Relaxed structures: Ca3SiSe

Biaxial strain was applied to Ca3SiSe in the (001) plane. Positive strain is tensile. Indices refer to the conventional cell of the ordered crystal (Imma). The atoms and the rest of the lattice relaxed, so that the only stress is the imposed one.

Ca3SiSe (Imma), -1% biaxial strain in the (001) plane, relaxed in r2SCAN:
{"group": "Imma", "cell": {"a": 7.345, "b": 11.291, "c": 7.376}, "sites": [["Ca", "4e", 0, 0.25, 0.3605], ["Ca", "8g", 0.25, 0.0908, 0.75], ["Se", "4b", 0, 0, 0.5], ["Si", "4e", 0, 0.25, 0.965]]}

Ca3SiSe (Imma), -1% biaxial strain in the (001) plane, relaxed in PBEsol:
{"group": "Imma", "cell": {"a": 7.291, "b": 11.067, "c": 7.33}, "sites": [["Ca", "4e", 0, 0.25, 0.3622], ["Ca", "8g", 0.25, 0.0889, 0.75], ["Se", "4b", 0, 0, 0.5], ["Si", "4e", 0, 0.25, 0.9663]]}

Ca3SiSe (Imma), -2% biaxial strain in the (001) plane, relaxed in r2SCAN:
{"group": "Imma", "cell": {"a": 7.271, "b": 11.177, "c": 7.44}, "sites": [["Ca", "4e", 0, 0.25, 0.3607], ["Ca", "8g", 0.25, 0.09, 0.75], ["Se", "4b", 0, 0, 0.5], ["Si", "4e", 0, 0.25, 0.9682]]}

Ca3SiSe (Imma), -2% biaxial strain in the (001) plane, relaxed in PBEsol:
{"group": "Imma", "cell": {"a": 7.217, "b": 10.955, "c": 7.398}, "sites": [["Ca", "4e", 0, 0.25, 0.3622], ["Ca", "8g", 0.25, 0.0881, 0.75], ["Se", "4b", 0, 0, 0.5], ["Si", "4e", 0, 0.25, 0.9696]]}

Ca3SiSe (Imma), -3% biaxial strain in the (001) plane, relaxed in r2SCAN:
{"group": "Imma", "cell": {"a": 7.197, "b": 11.063, "c": 7.504}, "sites": [["Ca", "4e", 0, 0.25, 0.3609], ["Ca", "8g", 0.25, 0.0891, 0.75], ["Se", "4b", 0, 0, 0.5], ["Si", "4e", 0, 0.25, 0.9712]]}

Ca3SiSe (Imma), -3% biaxial strain in the (001) plane, relaxed in PBEsol:
{"group": "Imma", "cell": {"a": 7.144, "b": 10.843, "c": 7.464}, "sites": [["Ca", "4e", 0, 0.25, 0.3623], ["Ca", "8g", 0.25, 0.0873, 0.75], ["Se", "4b", 0, 0, 0.5], ["Si", "4e", 0, 0.25, 0.9728]]}

Ca3SiSe (Imma), -3% biaxial strain in the (001) plane, other dimensions held, relaxed in r2SCAN:
{"group": "Imma", "cell": {"a": 7.197, "b": 11.063, "c": 7.31}, "sites": [["Ca", "4e", 0, 0.25, 0.3632], ["Ca", "8g", 0.25, 0.0896, 0.75], ["Se", "4b", 0, 0, 0.5], ["Si", "4e", 0, 0.25, 0.9691]]}

Ca3SiSe (Imma), -3% biaxial strain in the (001) plane, other dimensions held, relaxed in PBEsol:
{"group": "Imma", "cell": {"a": 7.144, "b": 10.843, "c": 7.262}, "sites": [["Ca", "4e", 0, 0.25, 0.3646], ["Ca", "8g", 0.25, 0.0878, 0.75], ["Se", "4b", 0, 0, 0.5], ["Si", "4e", 0, 0.25, 0.9705]]}
